Computed properties of BaPdTe2 (I-4m2)

This crystal was derived from BaCuTe2 (I-4m2) by replacing Cu by Pd.

How was it computed?
PBEsol: plane-wave DFT (our DFT code), gave the structure
SevenNet-l3i5: machine-learned potential, relaxed for itself

Computing times, on virtual CPUs of a shared AMD EPYC server
Method | k-points | One run
PBEsol (our DFT code) | 9×9×9 | 43 s on 1 CPU
r2SCAN (our DFT code) | 9×9×9 | 40 s on 1 CPU
SCAN+rVV10 (VASP) | 9×9×9 | not given
HSE06 (VASP) | 8×8×8 | not given
SevenNet-l3i5 | n/a | under 1 s on 1 CPU
One run is the wall time to compute the 4-atom cell from scratch, at fixed geometry with those k-points, plus any analysis of its bands, orbitals and charges, which differs between methods. HSE06 (VASP) takes its exact exchange from every second k-point along each axis.

The plasma energy is the unscreened one, from the bands' slopes on the Fermi surface, which was sampled on a fine grid of its own, and not on the k-mesh. It is not the plasmon's energy, which is shifted by transitions between bands. Among metals that have been measured, Drude fits to optical data mostly come within 10% of such values for simple and noble metals. They are up to about 40% lower for transition metals and their compounds, and lower still for strongly correlated ones. The mean over directions is a root mean square. The product ρλ of resistivity and mean free path follows from the Fermi surface alone, which was sampled on a fine grid of its own, and not on the k-mesh. It assumes one mean free path λ for all electrons, and gives neither ρ nor λ by itself. The smaller it is, the less resistivity a thin film's or wire's surfaces add. As a guide to real films it is rough: among metals that have been measured, fits to resistivity against thickness match it for some, and are larger for most, at times tenfold. The mean over directions is a harmonic one.

Where are the atoms?
{"space_group": "I-4m2 (No. 119)", "abc_angstrom": [4.668, 4.668, 10.927], "angles": [90, 90, 90], "sites": [["Pd", "2d", 0.5, 0, 0.25], ["Te", "4e", 0, 0, 0.3586], ["Ba", "2a", 0, 0, 0]]}

What does the calculation predict?
Property | Method and value
Formation energy (eV/atom) | PBEsol gives −0.991, SevenNet-l3i5 gives −0.982
Volume per atom (Å³) | PBEsol gives 29.76, SevenNet-l3i5 gives 31.63
Drude plasma energy (mean over directions), in eV | PBEsol gives 2.93
Resistivity times mean free path, ρλ (mean over directions), in 10⁻¹⁶ Ω m² | PBEsol gives 28.9

It has no band gap in PBEsol. It has none in HSE06 either.

What is known of its stability?
At 0 K, PBEsol finds no imaginary vibration in a supercell of 108 atoms, though SevenNet-l3i5 finds a vibration that is very soft or unstable.